Relaxed structures: ZnS

Biaxial strain was applied to ZnS in the (0001) plane. Positive strain is tensile. The atoms and the rest of the lattice relaxed, so that the only stress is the imposed one.

ZnS (P63mc), +3% biaxial strain in the (0001) plane, relaxed in PBEsol (VASP):
{"group": "P6_3mc", "cell": {"a": 3.902, "c": 60.801}, "sites": [["S", "2a", 0, 0, 0.1379], ["S", "2a", 0, 0, 0.2879], ["S", "2a", 0, 0, 0.4378], ["S", "2b", "1/3", "2/3", 0.038], ["S", "2b", "1/3", "2/3", 0.1879], ["S", "2b", "1/3", "2/3", 0.3379], ["S", "2b", "1/3", "2/3", 0.4878], ["S", "2b", "1/3", "2/3", 0.588], ["S", "2b", "1/3", "2/3", 0.7379], ["S", "2b", "1/3", "2/3", 0.8879], ["Zn", "2a", 0, 0, 0.0996], ["Zn", "2a", 0, 0, 0.2496], ["Zn", "2a", 0, 0, 0.3995], ["Zn", "2b", "1/3", "2/3", 0.1496], ["Zn", "2b", "1/3", "2/3", 0.2996], ["Zn", "2b", "1/3", "2/3", 0.4495], ["Zn", "2b", "1/3", "2/3", 0.5497], ["Zn", "2b", "1/3", "2/3", 0.6996], ["Zn", "2b", "1/3", "2/3", 0.8496], ["Zn", "2b", "1/3", "2/3", 0.9996]]}

ZnS (P63mc), +3% biaxial strain in the (0001) plane, other dimensions held, relaxed in PBEsol (VASP):
{"group": "P6_3mc", "cell": {"a": 3.902, "c": 61.873}, "sites": [["S", "2a", 0, 0, 0.1378], ["S", "2a", 0, 0, 0.2877], ["S", "2a", 0, 0, 0.4377], ["S", "2b", "1/3", "2/3", 0.0378], ["S", "2b", "1/3", "2/3", 0.1878], ["S", "2b", "1/3", "2/3", 0.3377], ["S", "2b", "1/3", "2/3", 0.4877], ["S", "2b", "1/3", "2/3", 0.5878], ["S", "2b", "1/3", "2/3", 0.7377], ["S", "2b", "1/3", "2/3", 0.8877], ["Zn", "2a", 0, 0, 0.0998], ["Zn", "2a", 0, 0, 0.2498], ["Zn", "2a", 0, 0, 0.3997], ["Zn", "2b", "1/3", "2/3", 0.1498], ["Zn", "2b", "1/3", "2/3", 0.2998], ["Zn", "2b", "1/3", "2/3", 0.4497], ["Zn", "2b", "1/3", "2/3", 0.5498], ["Zn", "2b", "1/3", "2/3", 0.6998], ["Zn", "2b", "1/3", "2/3", 0.8497], ["Zn", "2b", "1/3", "2/3", 0.9998]]}
